Crystal record: NbNi (Pmma)

NbNi was built from NbPt (Pmma) by replacing Pt by Ni.

How was it computed?
VASP relaxed the cell in r2SCAN, with PBE PAW potentials (Ni, Nb_sv), a 450 eV cutoff, Gaussian smearing of 0.1 eV. That geometry also served for RPA@r2SCAN (VASP). A copy was also relaxed with the machine-learned potential PET-OMat-S.

Computing times, on virtual CPUs of a shared Intel Xeon server
Method | k-points | One run
r2SCAN (VASP) | 8×12×7 | not given
r2SCAN (GPAW) | 8×12×7 | 6.8 min on 2 CPUs
revTPSS (VASP) | 8×12×7 | not given
TM (VASP) | 8×12×7 | not given
RPA@r2SCAN (VASP) | n/a | not given
PET-OMat-S | n/a | under 1 s on 1 CPU
PBEsol+DMFT (w2dynamics) | 16×10×8 | not given
One run is the wall time to compute the 4-atom cell from scratch, at fixed geometry with those k-points, plus any analysis of its bands, orbitals and charges, which differs between methods. The RPA's time for a cell covers about twenty starts of its program, on the primitive cell and several k-meshes, which count as one run. DMFT's k-points and times are for primitive cells, which can have fewer atoms, and one run covers its bands and all the iterations of its loop.

A machine-learned potential finds that this structure, once disturbed, distorts and gains at least 20 meV per atom. The properties listed below are for a state with no moment on Ni. The RPA's numerical error is about 5 meV per atom in a crystal with a clear gap and 15 in one without, or at times three times that, so it doesn't resolve smaller differences. Its formation energies count from magnetic elements whose own energies can be 0.1 to 0.2 eV per atom off. The density of states is a broadened average over interpolated bands, and can be 20% or more from the value at the Fermi level itself.

Where are the atoms?
The crystal is orthorhombic (Pmma). Its primitive cell in POSCAR format:
NbNi
1.0
4.3724 0 0
0 2.6923 0
0 0 4.769
Nb Ni
2 2
Direct
0.75 0 0.1966
0.25 0 0.8034
0.75 0.5 0.6677
0.25 0.5 0.3323

What does the calculation predict?
Property | Method and value
Formation energy (eV/atom) | r2SCAN gives −0.133, RPA@r2SCAN gives −0.142, PET-OMat-S gives −0.137
Volume per atom (Å³) | r2SCAN gives 14.03, PET-OMat-S gives 14.38
Density of states within 0.4 eV of E_F (states/eV per atom) | r2SCAN gives 0.95

It has no band gap in r2SCAN, and the states at the Fermi level are mainly Nb d and Ni d. Dynamical mean-field theory (PBEsol+DMFT in w2dynamics; U = 3 eV and J = 0.48 eV on Nb d; U = 8.5 eV and J = 0.93 eV on Ni d) describes the paramagnet at 600 K. Such results depend on U and J. The paramagnet is a Fermi liquid. It has a mass enhancement of 1.3 and no large unscreened d moment.

What is known of its stability?
At 0 K, PET-OMat-S finds it unstable, with imaginary vibration at the zone centre (down to 30i cm⁻¹).